Computed properties of TaW2Ti4Cu2 (C2/m)

This crystal was built from TaW2Mo6 (C2/m) by replacing 66.7% of the Mo by Ti in an ordered pattern, then replacing Mo by Cu.

Method
We optimised the atoms and lattice with plane-wave r2SCAN in our DFT code, keeping the symmetry. We then ran the hybrid HSE06 (our DFT code) on the result. For comparison we relaxed it with PBEsol (our DFT code) and the machine-learned potential MACE-MPA-0.

Computing times, on virtual CPUs of a shared AMD EPYC server
Method | k-points | One run
r2SCAN (our DFT code) | 8×8×7 | 2.5 min on 1 CPU
r2SCAN (VASP) | 8×8×7 | not given
PBEsol (our DFT code) | 8×8×7 | 1.8 min on 1 CPU
r2SCAN (our DFT code, second run) | 8×8×7 | 1.8 min on 1 CPU
HSE06 (our DFT code) | 8×8×7 | 1.8 min on 12 CPUs
MACE-MPA-0 | n/a | under 1 s on 1 CPU
One run is the wall time to compute the 9-atom cell from scratch, at fixed geometry with those k-points, plus any analysis of its bands, orbitals and charges, which differs between methods.

HSE06 tends to make a metal's bands too wide and its moments too large, so a GGA is often nearer to measurement. The density of states is a broadened average over interpolated bands, and can be 20% or more from the value at the Fermi level itself.

Structure
data_TaW2Ti4Cu2
_symmetry_space_group_name_H-M 'C2/m'
_symmetry_Int_Tables_number 12
_cell_length_a 13.088
_cell_length_b 4.283
_cell_length_c 5.393
_cell_angle_alpha 90
_cell_angle_beta 112.28
_cell_angle_gamma 90
loop_
_atom_site_label
_atom_site_fract_x
_atom_site_fract_y
_atom_site_fract_z
Cu1 0.2215 0 0.1038
Ti1 0.3316 0 0.655
Ti2 0.4374 0 0.2277
Ta1 0 0 0
W1 0.1061 0 0.5501

Properties
Property | r2SCAN | HSE06 | PBEsol | MACE-MPA-0
Formation energy (eV/atom) | 0.081 | n/a | 0.055 | 0.038
Volume per atom (Å³) | 15.54 | n/a | 15.17 | 15.57
Bulk modulus (GPa) | n/a | n/a | 163 | 150
Density of states at E_F (states/eV per atom) | 0.96 | 0.71 | 1.01 | n/a
Shear modulus (GPa) | n/a | n/a | 47 | 37
Debye temperature from elasticity (K) | n/a | n/a | 286 | 255
Highest phonon at Γ (cm⁻¹) | n/a | n/a | 291 | 234

It has no band gap in r2SCAN. It has none in HSE06 either.

Stability
At 0 K, PBEsol finds no imaginary vibration at the zone centre. In r2SCAN it is unstable against its elements.